Relaxed structures: PbSb2O3S3

In PbSb2O3S3, one Sb atom in 6 was replaced by Ge or Sn. All runs used one cell of 27 atoms, in which the atoms and the lattice relaxed.

PbSb2O3S3 (Cm), relaxed in r2SCAN:
{"group": "Cm", "cell": {"a": 5.887, "b": 9.908, "c": 5.886, "beta": 91.48}, "sites": [["O", "2a", 0.3527, 0, 0.3514], ["O", "4b", 0.1836, 0.1957, 0.6813], ["Pb", "2a", 0.134, 0, 0.9854], ["S", "2a", 0.1046, 0.5, 0.793], ["S", "4b", 0.2975, 0.3248, 0.2434], ["Sb", "4b", 0.4733, 0.1696, 0.5103]]}

PbSb2O3S3 (Cm), relaxed in PBEsol:
{"group": "Cm", "cell": {"a": 5.882, "b": 9.895, "c": 5.802, "beta": 91.88}, "sites": [["O", "2a", 0.3505, 0, 0.3478], ["O", "4b", 0.1855, 0.195, 0.6865], ["Pb", "2a", 0.1313, 0, 0.9804], ["S", "2a", 0.1052, 0.5, 0.801], ["S", "4b", 0.2964, 0.3257, 0.2386], ["Sb", "4b", 0.4746, 0.1696, 0.5102]]}

Ge substituting for Sb in PbSb2O3S3 (Cm), 1 in 6, spin-polarized, relaxed in r2SCAN:
27
Lattice="-5.6806 -0.0457 -5.8535 -3.0783 -4.9072 6.0545 -3.0243 4.902 6.0798" pbc="T T T"
S -4.633 -1.656 -1.486
S -7.484 -3.286 -1.314
S -7.443 3.151 -1.198
S -4.872 2.012 -0.858
Pb -0.911 0.262 -0.018
Pb -6.571 -0.121 0.244
S -3.579 0.022 1.389
S -9.349 -0.124 1.47
O -4.007 -3.012 1.938
O -6.919 1.886 2.041
O -3.921 3.05 2.112
O -6.905 -2.178 2.233
Ge -5.554 -3.328 2.824
Sb -2.848 -1.714 3.001
Sb -5.733 3.273 3.012
Sb -8.615 1.629 3.083
Sb -2.808 1.645 3.087
Sb -8.578 -1.732 3.169
O -5.241 -4.802 3.921
O -2.169 -0.052 4.001
O -7.887 -0.024 4.016
S -4.859 -1.954 4.569
S -4.749 1.743 4.621
Pb -6.738 -0.169 6.202
S -9.441 0.003 7.38
O -4.198 2.957 8.003
O -4.144 -3.045 8.129

Ge substituting for Sb in PbSb2O3S3 (Cm), 1 in 6, spin-polarized, relaxed in PBEsol:
27
Lattice="-5.6587 -0.0566 -5.7515 -3.0783 -4.8912 5.9511 -3.0216 4.9038 5.9917" pbc="T T T"
S -4.628 -1.672 -1.418
S -7.475 -3.324 -1.277
S -7.39 3.129 -1.118
S -4.786 2.004 -0.827
Pb -0.894 0.187 0.041
Pb -6.532 -0.09 0.298
S -3.576 0.039 1.33
O -4.012 -3.008 1.864
O -6.91 1.882 1.985
O -6.887 -2.144 2.128
O -3.914 3.063 2.075
Ge -5.56 -3.316 2.769
Sb -2.865 -1.707 2.959
Sb -8.613 1.631 3.041
Sb -5.733 3.276 2.98
Sb -8.556 -1.726 3.113
Sb -2.803 1.649 3.055
O -5.244 -4.787 3.879
O -2.163 -0.054 3.968
O -7.852 -0.017 3.963
S -4.871 -1.956 4.523
S -4.737 1.756 4.605
Pb -6.71 -0.147 6.119
S -3.674 -0.059 7.157
S -9.446 0.019 7.228
O -4.207 2.993 7.844
O -4.144 -3.041 7.964

Sn substituting for Sb in PbSb2O3S3 (Cm), 1 in 6, spin-polarized, relaxed in r2SCAN:
27
Lattice="-5.7603 -0.0154 -5.8636 -2.9865 -4.953 5.9566 -3.0017 5.0121 5.9991" pbc="T T T"
S -4.648 -1.686 -1.451
S -7.584 -3.178 -1.331
S -7.545 3.174 -1.292
Pb -0.809 0.066 -0.048
Pb -6.674 -0.017 0.274
S -3.571 0.034 1.289
O -3.92 -2.984 1.889
O -6.971 -1.868 1.96
O -6.931 1.941 1.994
O -3.97 3.04 1.964
Sn -5.7 -3.324 2.841
Sb -2.787 -1.672 2.883
Sb -8.631 -1.616 3.029
Sb -8.639 1.749 3.032
Sb -2.792 1.682 2.961
Sb -5.706 3.304 2.967
O -2.163 -0.025 3.892
O -5.02 4.941 3.894
O -7.972 0.074 3.967
S -4.74 1.717 4.512
S -7.503 -3.009 4.697
S -4.778 -1.912 4.685
Pb -6.675 0.022 6.12
S -9.463 -0.016 7.231
S -3.667 0.071 7.254
O -4.08 3.081 7.896
O -4.032 -3.005 7.95

Sn substituting for Sb in PbSb2O3S3 (Cm), 1 in 6, spin-polarized, relaxed in PBEsol:
27
Lattice="-5.7424 -0.0109 -5.7564 -2.9878 -4.96 5.862 -2.9986 5.0021 5.8917" pbc="T T T"
S -4.638 -1.7 -1.369
S -7.555 -3.21 -1.275
S -7.504 3.156 -1.222
Pb -0.796 0.045 0.037
Pb -6.611 0.002 0.243
S -3.567 0.026 1.228
O -3.926 -3.012 1.822
O -6.958 -1.885 1.888
O -6.918 1.94 1.935
O -3.961 3.049 1.919
Sn -5.702 -3.324 2.81
Sb -2.813 -1.692 2.857
Sb -2.795 1.668 2.912
Sb -5.704 3.307 2.932
Sb -8.615 -1.614 2.956
Sb -8.633 1.741 2.978
O -2.136 -0.031 3.845
O -7.943 0.065 3.906
O -5.024 4.947 3.87
S -4.722 1.724 4.489
S -4.746 -1.889 4.605
S -7.54 -2.984 4.674
Pb -6.663 -0.004 6.03
S -9.459 -0.032 7.082
S -3.665 0.064 7.068
O -4.095 3.083 7.729
O -4.045 -3.024 7.772
